Relaxed structures: Ba3SnO

In Ba3SnO, one O atom in 8 was replaced by P, As or Se. All runs used one cell of 40 atoms, in which the atoms and the lattice relaxed.

Ba3SnO (Pm-3m), relaxed in HISS (our DFT code):
{"group": "Pm-3m", "cell": {"a": 5.454}, "sites": [["Ba", "3c", 0, 0.5, 0.5], ["O", "1b", 0.5, 0.5, 0.5], ["Sn", "1a", 0, 0, 0]]}

P substituting for O in Ba3SnO (Pm-3m), 1 in 8, relaxed in r2SCAN (our DFT code):
{"group": "Pm-3m", "cell": {"a": 11.103}, "sites": [["Ba", "6e", 0, 0, 0.2654], ["Ba", "6f", 0.2522, 0.5, 0.5], ["Ba", "12h", 0, 0.2531, 0.5], ["O", "1b", 0.5, 0.5, 0.5], ["O", "3c", 0, 0.5, 0.5], ["O", "3d", 0, 0, 0.5], ["P", "1a", 0, 0, 0], ["Sn", "8g", 0.2543, 0.2543, 0.2543]]}

P substituting for O in Ba3SnO (Pm-3m), 1 in 8, relaxed in PBEsol (our DFT code):
{"group": "Pm-3m", "cell": {"a": 10.941}, "sites": [["Ba", "6e", 0, 0, 0.2657], ["Ba", "6f", 0.2519, 0.5, 0.5], ["Ba", "12h", 0, 0.2531, 0.5], ["O", "1b", 0.5, 0.5, 0.5], ["O", "3c", 0, 0.5, 0.5], ["O", "3d", 0, 0, 0.5], ["P", "1a", 0, 0, 0], ["Sn", "8g", 0.2539, 0.2539, 0.2539]]}

P substituting for O in Ba3SnO (Pm-3m), 1 in 8, relaxed in BEEF-vdW (VASP):
{"group": "Pm-3m", "cell": {"a": 11.177}, "sites": [["Ba", "6e", 0, 0, 0.2645], ["Ba", "6f", 0.2521, 0.5, 0.5], ["Ba", "12h", 0, 0.253, 0.5], ["O", "1b", 0.5, 0.5, 0.5], ["O", "3c", 0, 0.5, 0.5], ["O", "3d", 0, 0, 0.5], ["P", "1a", 0, 0, 0], ["Sn", "8g", 0.2539, 0.2539, 0.2539]]}

P substituting for O in Ba3SnO (Pm-3m), 1 in 8, relaxed in HSE06 (our DFT code):
{"group": "Pm-3m", "cell": {"a": 11.094}, "sites": [["Ba", "6e", 0, 0, 0.2653], ["Ba", "6f", 0.2525, 0.5, 0.5], ["Ba", "12h", 0, 0.2534, 0.5], ["O", "1b", 0.5, 0.5, 0.5], ["O", "3c", 0, 0.5, 0.5], ["O", "3d", 0, 0, 0.5], ["P", "1a", 0, 0, 0], ["Sn", "8g", 0.2546, 0.2546, 0.2546]]}

As substituting for O in Ba3SnO (Pm-3m), 1 in 8, relaxed in r2SCAN (our DFT code):
{"group": "Pm-3m", "cell": {"a": 11.129}, "sites": [["As", "1a", 0, 0, 0], ["Ba", "6e", 0, 0, 0.2683], ["Ba", "6f", 0.2526, 0.5, 0.5], ["Ba", "12h", 0, 0.2539, 0.5], ["O", "1b", 0.5, 0.5, 0.5], ["O", "3c", 0, 0.5, 0.5], ["O", "3d", 0, 0, 0.5], ["Sn", "8g", 0.2547, 0.2547, 0.2547]]}

As substituting for O in Ba3SnO (Pm-3m), 1 in 8, relaxed in PBEsol (our DFT code):
{"group": "Pm-3m", "cell": {"a": 10.969}, "sites": [["As", "1a", 0, 0, 0], ["Ba", "6e", 0, 0, 0.2687], ["Ba", "6f", 0.2523, 0.5, 0.5], ["Ba", "12h", 0, 0.2539, 0.5], ["O", "1b", 0.5, 0.5, 0.5], ["O", "3c", 0, 0.5, 0.5], ["O", "3d", 0, 0, 0.5], ["Sn", "8g", 0.2542, 0.2542, 0.2542]]}

As substituting for O in Ba3SnO (Pm-3m), 1 in 8, relaxed in BEEF-vdW (VASP):
{"group": "Pm-3m", "cell": {"a": 11.208}, "sites": [["As", "1a", 0, 0, 0], ["Ba", "6e", 0, 0, 0.2679], ["Ba", "6f", 0.2526, 0.5, 0.5], ["Ba", "12h", 0, 0.254, 0.5], ["O", "1b", 0.5, 0.5, 0.5], ["O", "3c", 0, 0.5, 0.5], ["O", "3d", 0, 0, 0.5], ["Sn", "8g", 0.2544, 0.2544, 0.2544]]}

As substituting for O in Ba3SnO (Pm-3m), 1 in 8, relaxed in HSE06 (our DFT code):
{"group": "Pm-3m", "cell": {"a": 11.121}, "sites": [["As", "1a", 0, 0, 0], ["Ba", "6e", 0, 0, 0.2682], ["Ba", "6f", 0.253, 0.5, 0.5], ["Ba", "12h", 0, 0.2543, 0.5], ["O", "1b", 0.5, 0.5, 0.5], ["O", "3c", 0, 0.5, 0.5], ["O", "3d", 0, 0, 0.5], ["Sn", "8g", 0.255, 0.255, 0.255]]}

Se substituting for O in Ba3SnO (Pm-3m), 1 in 8, relaxed in r2SCAN (our DFT code):
{"group": "Pm-3m", "cell": {"a": 11.108}, "sites": [["Ba", "6e", 0, 0, 0.2717], ["Ba", "6f", 0.2526, 0.5, 0.5], ["Ba", "12h", 0, 0.2551, 0.5], ["O", "1b", 0.5, 0.5, 0.5], ["O", "3c", 0, 0.5, 0.5], ["O", "3d", 0, 0, 0.5], ["Se", "1a", 0, 0, 0], ["Sn", "8g", 0.2527, 0.2527, 0.2527]]}

Se substituting for O in Ba3SnO (Pm-3m), 1 in 8, relaxed in PBEsol (our DFT code):
{"group": "Pm-3m", "cell": {"a": 10.949}, "sites": [["Ba", "6e", 0, 0, 0.2718], ["Ba", "6f", 0.2524, 0.5, 0.5], ["Ba", "12h", 0, 0.2549, 0.5], ["O", "1b", 0.5, 0.5, 0.5], ["O", "3c", 0, 0.5, 0.5], ["O", "3d", 0, 0, 0.5], ["Se", "1a", 0, 0, 0], ["Sn", "8g", 0.2525, 0.2525, 0.2525]]}

Se substituting for O in Ba3SnO (Pm-3m), 1 in 8, relaxed in BEEF-vdW (VASP):
{"group": "Pm-3m", "cell": {"a": 11.187}, "sites": [["Ba", "6e", 0, 0, 0.2715], ["Ba", "6f", 0.2526, 0.5, 0.5], ["Ba", "12h", 0, 0.2551, 0.5], ["O", "1b", 0.5, 0.5, 0.5], ["O", "3c", 0, 0.5, 0.5], ["O", "3d", 0, 0, 0.5], ["Se", "1a", 0, 0, 0], ["Sn", "8g", 0.2525, 0.2525, 0.2525]]}

Se substituting for O in Ba3SnO (Pm-3m), 1 in 8, relaxed in LDA (VASP):
{"group": "Pm-3m", "cell": {"a": 10.825}, "sites": [["Ba", "6e", 0, 0, 0.2721], ["Ba", "6f", 0.2521, 0.5, 0.5], ["Ba", "12h", 0, 0.2545, 0.5], ["O", "1b", 0.5, 0.5, 0.5], ["O", "3c", 0, 0.5, 0.5], ["O", "3d", 0, 0, 0.5], ["Se", "1a", 0, 0, 0], ["Sn", "8g", 0.2522, 0.2522, 0.2522]]}

Se substituting for O in Ba3SnO (Pm-3m), 1 in 8, relaxed in HSE06 (our DFT code):
{"group": "Pm-3m", "cell": {"a": 11.105}, "sites": [["Ba", "6e", 0, 0, 0.2717], ["Ba", "6f", 0.253, 0.5, 0.5], ["Ba", "12h", 0, 0.2554, 0.5], ["O", "1b", 0.5, 0.5, 0.5], ["O", "3c", 0, 0.5, 0.5], ["O", "3d", 0, 0, 0.5], ["Se", "1a", 0, 0, 0], ["Sn", "8g", 0.2529, 0.2529, 0.2529]]}

Se substituting for O in Ba3SnO (Pm-3m), 1 in 8, relaxed in HISS (our DFT code):
{"group": "Pm-3m", "cell": {"a": 11.083}, "sites": [["Ba", "6e", 0, 0, 0.2717], ["Ba", "6f", 0.2528, 0.5, 0.5], ["Ba", "12h", 0, 0.2552, 0.5], ["O", "1b", 0.5, 0.5, 0.5], ["O", "3c", 0, 0.5, 0.5], ["O", "3d", 0, 0, 0.5], ["Se", "1a", 0, 0, 0], ["Sn", "8g", 0.2527, 0.2527, 0.2527]]}
